Relaxed structures: InAlB2Sb4

Films of InAlB2Sb4 with (010) faces were cut to different thicknesses. Each has the bulk's composition, and bare surfaces. Indices refer to the conventional cell of the ordered crystal (Cm). On the hexagonal axes of the simpler crystal in which Al and In aren't told apart, (010) is of the type {11-20}. The in-plane lattice was held at the bulk's, and all atoms relaxed.

The (010) surface of InAlB2Sb4 (Cm), 4.0 Å film, relaxed in PBEsol (VASP):
16
Lattice="7.0273 0.0002 0 -2.3423 13.8157 0 0 0 15.0178" pbc="T T F"
Sb 1.384 1.229 5.966
Sb 3.575 8.3 6.014
Sb 6.107 4.102 6.478
Sb 1.404 11.168 6.842
B 1.063 3.183 7.028
B 3.383 10.168 7.246
In 5.594 6.784 7.268
Al 0.913 13.783 7.38
Al 2.085 6.875 7.638
In 4.423 13.691 7.75
B 4.555 3.26 7.772
B -0.108 10.091 7.99
Sb 2.576 4.26 8.175
Sb 4.936 11.01 8.54
Sb 4.747 1.392 9.004
Sb 0.213 8.137 9.052

The (010) surface of InAlB2Sb4 (Cm), 6.1 Å film, relaxed in PBEsol (VASP):
24
Lattice="7.0273 0.0002 0 -2.3423 13.8157 0 0 0 17.0355" pbc="T T F"
Sb 1.121 1.361 6.073
Sb 3.124 8.189 6.131
In 5.539 6.942 6.614
Al 3.203 0.037 6.89
Sb 6.222 4.172 7.009
Sb 1.356 11.171 7.033
B 3.187 9.878 7.649
B 1.092 3.009 7.652
In 0.475 0.021 8.518
Sb 4.908 1.145 8.518
B 4.74 3.354 8.518
Sb 2.73 4.323 8.518
Al 2.708 7.029 8.518
Sb 0.206 8.028 8.518
B -0.075 10.225 8.518
Sb 4.897 11.059 8.518
B 1.092 3.009 9.383
B 3.187 9.878 9.387
Sb 6.222 4.172 10.027
Sb 1.356 11.171 10.003
Al 3.203 0.037 10.145
In 5.539 6.942 10.422
Sb 3.124 8.189 10.905
Sb 1.121 1.361 10.962

The (010) surface of InAlB2Sb4 (Cm), 8.1 Å film, relaxed in PBEsol (VASP):
32
Lattice="7.0273 0.0002 0 -2.3423 13.8157 0 0 0 19.0533" pbc="T T F"
Sb 1.245 1.36 5.79
Sb 3.284 8.247 5.905
Sb 5.929 3.908 6.685
Sb 1.235 11.045 6.698
In 5.474 6.737 6.888
Al 0.842 13.752 6.963
B 1.065 3.204 7.075
B 3.32 10.154 7.087
In 0.21 0.039 8.114
Al 2.512 6.958 8.177
Sb 2.478 4.184 8.543
Sb 4.828 11.012 8.526
Sb 0.166 8.077 8.617
B 0.088 10.356 8.62
Sb 4.747 1.145 8.684
B 4.741 3.439 8.655
Sb 1.337 1.169 10.436
B 1.259 3.448 10.433
Sb 3.575 8.053 10.369
B 3.57 10.347 10.399
Sb 6 4.105 10.527
Sb 1.307 11.092 10.51
Al 3.684 0.05 10.876
In -0.962 6.947 10.939
B 4.492 3.246 11.966
B -0.106 10.112 11.979
Al 2.013 6.845 12.09
In 4.303 13.645 12.165
Sb 2.407 4.137 12.355
Sb 4.758 10.815 12.368
Sb 4.455 1.339 13.148
Sb 0.074 8.268 13.263

The (010) surface of InAlB2Sb4 (Cm), 10.1 Å film, relaxed in PBEsol (VASP):
40
Lattice="7.0273 0.0002 0 -2.3423 13.8157 0 0 0 21.071" pbc="T T F"
Sb 1.164 1.382 5.821
Sb 3.181 8.275 5.977
Sb 5.937 3.902 6.67
Sb 1.225 11.051 6.712
In 5.387 6.698 6.773
Al 0.797 13.741 6.849
B 1.066 3.227 7.122
B 3.305 10.175 7.153
In 0.23 0.043 8.211
Al 2.483 6.98 8.302
Sb 0.109 8.08 8.378
Sb 4.739 1.144 8.469
Sb 2.497 4.179 8.614
B 0.096 10.333 8.639
Sb 4.821 10.995 8.616
B 4.772 3.411 8.653
Sb 1.341 1.168 10.536
B 1.282 3.473 10.536
Sb 5.958 4.047 10.536
In -1.07 6.827 10.536
Sb 3.462 8.054 10.536
B 3.57 10.37 10.536
Sb 1.241 11.039 10.536
Al 1.326 13.745 10.536
B 4.772 3.411 12.418
B 0.096 10.333 12.432
Sb 2.497 4.179 12.457
Sb 4.821 10.995 12.455
Sb 4.739 1.144 12.602
Sb 0.109 8.08 12.693
Al 2.483 6.98 12.769
In 0.23 0.043 12.86
B 1.066 3.227 13.949
B 3.305 10.175 13.918
Al 0.797 13.741 14.222
In 5.387 6.698 14.298
Sb 5.937 3.902 14.401
Sb 1.225 11.051 14.359
Sb 3.181 8.275 15.094
Sb 1.164 1.382 15.25
